Relaxed structures: Ge2PtS3Se3

Biaxial strain was applied to a sheet of Ge2PtS3Se3 in its plane. Positive strain is tensile. Only the atoms relaxed in the strained cells.

A sheet of Ge2PtS3Se3, +0.5% biaxial strain in its plane, relaxed in PBE (GPAW):
9
Lattice="9.4049 -0.021 0 -0.683 3.5396 0 0 0 16.1001" pbc="T T F"
Se 8.042 1.552 6.489
S 2.041 0.394 6.684
S 4.674 2.737 6.799
Ge 0.03 0.006 7.963
Pt 6.041 1.166 8.004
Ge 2.656 2.348 8.1
S 6.702 3.129 9.213
Se 4.088 0.789 9.55
Se 0.614 1.954 9.558

A sheet of Ge2PtS3Se3, +1% biaxial strain in its plane, relaxed in PBE (GPAW):
9
Lattice="9.4517 -0.0211 0 -0.6864 3.5572 0 0 0 16.1001" pbc="T T F"
Se 8.08 1.559 6.495
S 2.049 0.395 6.688
S 4.701 2.752 6.805
Ge 0.029 0.006 7.963
Pt 6.071 1.171 8.004
Ge 2.67 2.36 8.1
S 6.733 3.144 9.207
Se 4.109 0.793 9.544
Se 0.619 1.964 9.553

A sheet of Ge2PtS3Se3, +2% biaxial strain in its plane, relaxed in PBE (GPAW):
9
Lattice="9.5453 -0.0214 0 -0.6932 3.5925 0 0 0 16.1001" pbc="T T F"
Se 8.156 1.574 6.508
S 2.067 0.399 6.696
S 4.755 2.781 6.817
Ge 0.029 0.006 7.964
Pt 6.132 1.183 8.004
Ge 2.698 2.384 8.1
S 6.793 3.174 9.196
Se 4.153 0.801 9.531
Se 0.628 1.984 9.543
